Relaxed structures: YNbO4

Films of YNbO4 with (010) faces were cut to different thicknesses. Each has the bulk's composition, and bare surfaces. Indices refer to the conventional cell of the ordered crystal (Imm2). The in-plane lattice was held at the bulk's, and all atoms relaxed.

YNbO4 (Imm2), relaxed in r2SCAN (VASP):
{"group": "Imm2", "cell": {"a": 4.012, "b": 6.574, "c": 9.975}, "sites": [["Nb", "2b", 0, 0.5, 0.6353], ["O", "2a", 0, 0, 0.0966], ["O", "2b", 0, 0.5, 0.4369], ["O", "4d", 0, 0.2681, 0.7359], ["Y", "2a", 0, 0, 0.8594]]}

The (010) surface of YNbO4 (Imm2), 6.6 Å film, relaxed in r2SCAN (VASP):
12
Lattice="4.0123 0 0 0 9.9749 0 0 0 19.3564" pbc="T T F"
O 0 7.458 7.001
O 0 4.351 7.504
Y 2.006 3.706 7.937
Nb 0 6.325 8.284
O 2.006 5.793 8.501
O 2.006 2.292 9.449
O 0 7.279 9.907
O 0 0.805 10.855
Nb 2.006 1.338 11.072
Y 0 8.693 11.419
O 2.006 9.338 11.853
O 2.006 2.471 12.355

The (010) surface of YNbO4 (Imm2), 6.6 Å film, relaxed in PBE (Quantum ESPRESSO):
12
Lattice="4.0377 0 0 0 10.007 0 0 0 19.3564" pbc="T T F"
O 0 7.48 6.983
O 0 4.356 7.488
Y 2.019 3.724 7.935
Nb 0 6.343 8.275
O 2.019 5.809 8.5
O 2.019 2.308 9.457
O 0 7.312 9.9
O 0 0.805 10.856
Nb 2.019 1.34 11.081
Y 0 8.728 11.421
O 2.019 9.36 11.868
O 2.019 2.476 12.373

The (010) surface of YNbO4 (Imm2), 9.9 Å film, relaxed in r2SCAN (VASP):
18
Lattice="4.0123 0 0 0 9.9749 0 0 0 22.6538" pbc="T T F"
O 0 7.287 6.717
O 0 4.208 7.55
Y 2.006 3.654 8.039
Nb 0 6.302 8.118
O 2.006 5.757 8.379
O 0 7.41 9.604
O 2.006 2.433 9.771
O 0 1.115 11.327
Nb 2.006 1.439 11.327
Y 0 8.634 11.327
O 2.006 9.474 11.327
O 2.006 2.433 12.882
O 0 7.41 13.05
O 2.006 5.757 14.275
Nb 0 6.302 14.536
Y 2.006 3.654 14.615
O 0 4.208 15.104
O 0 7.287 15.937

The (010) surface of YNbO4 (Imm2), 9.9 Å film, relaxed in PBE (Quantum ESPRESSO):
18
Lattice="4.0377 0 0 0 10.007 0 0 0 22.6538" pbc="T T F"
O 0 7.318 6.709
O 0 4.214 7.525
Y 2.019 3.673 8.027
Nb 0 6.319 8.11
O 2.019 5.772 8.377
O 0 7.429 9.604
O 2.019 2.445 9.765
O 0 1.12 11.327
Nb 2.019 1.444 11.327
Y 0 8.667 11.327
O 2.019 9.498 11.327
O 2.019 2.445 12.888
O 0 7.429 13.05
O 2.019 5.772 14.277
Nb 0 6.319 14.543
Y 2.019 3.673 14.627
O 0 4.214 15.128
O 0 7.318 15.945

The (010) surface of YNbO4 (Imm2), 13.2 Å film, relaxed in r2SCAN (VASP):
24
Lattice="4.0123 0 0 0 9.9749 0 0 0 25.9513" pbc="T T F"
O 0 7.393 6.965
O 0 4.263 7.524
Y 2.006 3.656 7.969
Nb 0 6.287 8.273
O 2.006 5.73 8.488
O 2.006 2.295 9.575
O 0 7.264 9.855
O 0 1.019 11.15
Nb 2.006 1.392 11.196
Y 0 8.621 11.465
O 2.006 9.424 11.504
O 2.006 2.506 12.625
O 0 7.494 13.327
O 0 4.437 14.447
Y 2.006 3.633 14.487
O 2.006 6.007 14.801
Nb 0 6.379 14.755
O 2.006 2.277 16.096
O 0 7.282 16.376
O 0 0.743 17.463
Nb 2.006 1.3 17.678
Y 0 8.643 17.982
O 2.006 9.25 18.427
O 2.006 2.406 18.986

The (010) surface of YNbO4 (Imm2), 13.2 Å film, relaxed in PBE (Quantum ESPRESSO):
24
Lattice="4.0377 0 0 0 10.007 0 0 0 25.9513" pbc="T T F"
O 0 7.424 6.972
O 0 4.272 7.498
Y 2.019 3.675 7.95
Nb 0 6.301 8.277
O 2.019 5.741 8.496
O 2.019 2.293 9.548
O 0 7.277 9.869
O 0 1.024 11.145
Nb 2.019 1.397 11.182
Y 0 8.656 11.469
O 2.019 9.45 11.497
O 2.019 2.532 12.605
O 0 7.535 13.346
Y 2.019 3.652 14.482
O 0 4.447 14.454
O 2.019 6.028 14.807
Nb 0 6.4 14.769
O 2.019 2.273 16.083
O 0 7.297 16.403
O 0 0.738 17.456
Nb 2.019 1.298 17.674
Y 0 8.678 18.001
O 2.019 9.275 18.454
O 2.019 2.42 18.979
